Mn2Fe2PdPt (P2/m)

This crystal was built from Mn2Fe2PdNi (P2/m; itself made from Fe2Ni by substitution) by replacing Ni by Pt.

How was it computed?
The DFT code relaxed the cell in r2SCAN, with the DFT code's soft PAW datasets, plane waves to 500 eV, Gaussian smearing of 0.1 eV. A copy was also relaxed with the hybrid HSE06 and PBEsol.

Computing times, on virtual CPUs of a shared AMD EPYC server
Method | k-points | One run
r2SCAN | 9×15×6 | 1.9 min on 2 CPUs
PBEsol | 9×15×6 | 2 min on 1 CPU
r2SCAN (second run) | 9×15×6 | 71 s on 2 CPUs
HSE06 | 7×12×5 | 1.8 min on 12 CPUs
PBEsol+DMFT (w2dynamics) | 12×8×6 | not given
One run is the wall time to compute the 6-atom cell from scratch, at fixed geometry with those k-points, plus any analysis of its bands, orbitals and charges, which differs between methods. DMFT's k-points and times are for primitive cells, which can have fewer atoms, and one run covers its bands and all the iterations of its loop.

r2SCAN tends to overstate a metal's moments. The formation energy's elemental references include antiferromagnetic fcc Mn. HSE06 tends to make a metal's bands too wide and its moments too large, so a GGA is often nearer to measurement. Bulk Mn2Fe2PdPt was computed with parallel spins. At its relaxed geometry under PBEsol, the lower of two antiparallel starts ends about 45 meV per magnetic atom lower, so the moment, gap and stability given are not the ground state's.

Where are the atoms?
data_Mn2Fe2PdPt
_symmetry_space_group_name_H-M 'P2/m'
_symmetry_Int_Tables_number 10
_cell_length_a 4.815
_cell_length_b 2.751
_cell_length_c 6.404
_cell_angle_alpha 90
_cell_angle_beta 90.93
_cell_angle_gamma 90
loop_
_atom_site_label
_atom_site_fract_x
_atom_site_fract_y
_atom_site_fract_z
Mn1 0.1668 0.5 0.6669
Fe1 0.3341 0 0.343
Pt1 0 0 0
Pd1 0.5 0.5 0

What is known of its stability?
At 0 K, r2SCAN finds no imaginary vibration at the zone centre.

What does the calculation predict?
Formation energy (eV/atom): r2SCAN gives −0.133, HSE06 gives −0.209, PBEsol gives 0.130
Spin moment per atom (μB): r2SCAN gives 2.36, HSE06 gives 2.54, PBEsol gives 2.08
Volume per atom (Å³): r2SCAN gives 14.14, HSE06 gives 14.83, PBEsol gives 13.30
Bulk modulus (GPa): PBEsol gives 163

It has no band gap in r2SCAN. It has none in HSE06 either. The machine-learned potential MACE-MPA-0 disagrees on the bulk modulus, giving 105 GPa. Dynamical mean-field theory (PBEsol+DMFT in w2dynamics; U = 6.6 eV and J = 0.82 eV on Fe d; U = 6 eV and J = 0.76 eV on Mn d; U = 5.1 eV and J = 0.7 eV on Pd d) describes the paramagnet at 600 K. Such results depend on U and J. The paramagnet is a bad metal, in which d electrons of Mn scatter too strongly to form quasiparticles, so it has no mass enhancement. It has unscreened d moments of up to 3.7 μB.